Relaxed structures: K3Nb2BiO9

In K3Nb2BiO9, one O atom in 18 (next to 2 Nb) was replaced by N, S or Cl. All runs used one cell of 30 atoms, in which the atoms and the lattice relaxed.

K3Nb2BiO9 (P-3m1), relaxed in r2SCAN (VASP):
{"group": "P-3m1", "cell": {"a": 5.727, "c": 7.019}, "sites": [["Bi", "1b", 0, 0, 0.5], ["K", "1a", 0, 0, 0], ["K", "2d", "1/3", "2/3", 0.3337], ["Nb", "2d", "1/3", "2/3", 0.8385], ["O", "3e", 0, 0.5, 0], ["O", "6i", 0.1711, 0.3423, 0.6744]]}

N substituting for O (next to 2 Nb) in K3Nb2BiO9 (P-3m1), 1 in 18, spin-polarized, relaxed in r2SCAN (VASP):
{"group": "C2/m", "cell": {"a": 9.957, "b": 5.735, "c": 14.09, "beta": 90.25}, "sites": [["Bi", "4i", 0.0018, 0, 0.7488], ["K", "2a", 0, 0, 0], ["K", "2c", 0, 0, 0.5], ["K", "4i", 0.1658, 0.5, 0.1689], ["K", "4i", 0.1682, 0.5, 0.666], ["N", "2b", 0, 0.5, 0], ["Nb", "4i", 0.1659, 0.5, 0.4197], ["Nb", "4i", 0.169, 0.5, 0.9175], ["O", "2d", 0, 0.5, 0.5], ["O", "4e", 0.25, 0.25, 0], ["O", "4f", 0.25, 0.25, 0.5], ["O", "4i", 0.165, 0, 0.1634], ["O", "4i", 0.1721, 0, 0.6623], ["O", "8j", 0.0845, 0.2572, 0.3381], ["O", "8j", 0.0895, 0.257, 0.8355]]}

N substituting for O (next to 2 Nb) in K3Nb2BiO9 (P-3m1), 1 in 18, spin-polarized, relaxed in PBEsol (VASP):
{"group": "C2/m", "cell": {"a": 9.938, "b": 5.726, "c": 14.067, "beta": 90.17}, "sites": [["Bi", "4i", 0.0013, 0, 0.7488], ["K", "2a", 0, 0, 0], ["K", "2c", 0, 0, 0.5], ["K", "4i", 0.1661, 0.5, 0.1687], ["K", "4i", 0.168, 0.5, 0.6659], ["N", "2b", 0, 0.5, 0], ["Nb", "4i", 0.166, 0.5, 0.4199], ["Nb", "4i", 0.1682, 0.5, 0.9182], ["O", "2d", 0, 0.5, 0.5], ["O", "4e", 0.25, 0.25, 0], ["O", "4f", 0.25, 0.25, 0.5], ["O", "4i", 0.1657, 0, 0.1627], ["O", "4i", 0.1722, 0, 0.662], ["O", "8j", 0.0849, 0.2578, 0.3385], ["O", "8j", 0.0895, 0.2576, 0.8359]]}

S substituting for O (next to 2 Nb) in K3Nb2BiO9 (P-3m1), 1 in 18, relaxed in r2SCAN (VASP):
30
Lattice="5.7408 -0.0024 0.0021 -2.8725 5.1092 0.0921 0.0052 0.2655 14.2253" pbc="T T T"
O -1.374 2.589 0.05
O 1.501 2.494 0.052
S 0.172 5.09 0.121
Nb 2.791 1.96 1.327
O 2.862 3.629 2.356
O 1.481 1.156 2.508
O 4.278 1.184 2.528
K -0.047 3.537 2.595
Bi -0.043 0.184 3.621
K 2.842 1.853 4.845
O -0.024 1.936 4.915
O -1.456 4.416 4.906
O 1.343 4.406 4.918
Nb -0.027 3.477 6.043
O 2.824 0.245 7.151
O 4.267 2.734 7.159
O 1.358 2.754 7.178
K 2.838 5.212 7.214
Nb 2.848 1.778 8.289
O 4.233 1.053 9.443
O 2.853 3.516 9.41
O 1.423 1.051 9.453
K -0.027 3.5 9.491
Bi 2.831 5.151 10.703
K 2.829 1.827 11.76
O -1.375 4.227 11.844
O 1.392 4.196 11.833
O -0.008 1.719 11.969
Nb -0.074 3.388 12.997
K -2.74 5.358 14.313

S substituting for O (next to 2 Nb) in K3Nb2BiO9 (P-3m1), 1 in 18, relaxed in PBEsol (VASP):
30
Lattice="5.7241 -0.0005 0.0002 -2.8625 5.0899 0.0884 0.0004 0.2523 14.1821" pbc="T T T"
O -1.39 2.601 0.071
K -2.7 5.082 0.093
S 0.206 5.079 0.108
Nb 2.808 1.964 1.317
O 2.82 3.634 2.333
O 1.468 1.149 2.478
O 4.236 1.214 2.528
K -0.044 3.536 2.578
Bi -0.043 0.201 3.614
K 2.828 1.857 4.832
O -0.013 1.929 4.901
O -1.438 4.38 4.894
O 1.347 4.388 4.909
Nb -0.034 3.493 6.032
O 2.813 0.203 7.114
O 4.26 2.703 7.136
O 1.372 2.722 7.158
K 2.827 5.198 7.189
Nb 2.829 1.778 8.253
O 1.423 1.032 9.417
O 4.219 1.02 9.403
O 2.852 3.47 9.371
K -0.034 3.474 9.457
Bi 2.822 5.121 10.668
K 2.822 1.803 11.722
O 1.364 4.136 11.773
O -1.385 4.2 11.819
O -0.043 1.693 11.952
Nb -0.052 3.363 12.965
O 1.476 2.729 14.213

Cl substituting for O (next to 2 Nb) in K3Nb2BiO9 (P-3m1), 1 in 18, relaxed in r2SCAN (VASP):
30
Lattice="5.7262 0.0004 -0.0043 -2.8628 5.1791 0.1451 -0.0107 0.4038 14.3931" pbc="T T T"
K 0.139 0.028 0.099
O 1.462 2.59 0.093
O -1.423 2.663 0.26
Nb 2.865 2.161 1.439
O 1.418 1.138 2.423
O 2.795 3.721 2.466
O 4.151 1.162 2.554
K -0.015 3.694 2.663
Bi -0.019 0.337 3.712
O 0.015 2.009 4.927
K 2.845 1.998 4.926
O -1.386 4.487 4.926
O 1.431 4.473 4.971
Nb -0.03 3.735 6.159
K -0.012 0.255 7.165
O -1.422 2.801 7.197
O 1.436 2.767 7.229
O -0.005 5.29 7.255
Nb 2.839 1.986 8.383
O 4.281 1.109 9.393
O 1.544 1.059 9.477
O 2.871 3.514 9.517
K -0.022 3.638 9.557
Bi 2.838 5.29 10.842
K 2.825 1.914 11.841
O 1.208 4.299 11.97
O -0.1 1.837 12.257
O -1.491 4.303 12.253
Nb -0.017 3.455 13.147
Cl 3.002 0.45 14.362

Cl substituting for O (next to 2 Nb) in K3Nb2BiO9 (P-3m1), 1 in 18, relaxed in PBEsol (VASP):
30
Lattice="5.7132 0.0029 -0.0069 -2.8541 5.1519 0.1363 -0.0171 0.3748 14.3572" pbc="T T T"
K 0.188 0.021 0.077
O -1.395 2.652 0.273
Nb 2.858 2.15 1.425
O 1.402 1.155 2.389
O 2.77 3.723 2.434
O 4.118 1.177 2.574
K -0.017 3.681 2.658
Bi -0.018 0.33 3.7
O 0.018 2.024 4.915
K 2.839 1.983 4.916
O -1.371 4.475 4.9
O 1.43 4.455 4.971
Nb -0.019 3.686 6.142
K -0.009 0.212 7.147
O -1.435 2.791 7.166
O 1.405 2.752 7.211
O -0.01 5.29 7.238
Nb 2.837 1.91 8.343
O 4.285 1.089 9.342
O 1.547 1.018 9.457
O 2.861 3.46 9.483
K -0.024 3.57 9.509
Bi 2.827 5.215 10.802
K 2.81 1.866 11.81
O 1.152 4.269 11.904
O -0.129 1.8 12.221
O -1.534 4.261 12.283
Nb -0.025 3.411 13.115
Cl 3.042 0.419 14.343
O 1.465 2.942 14.412
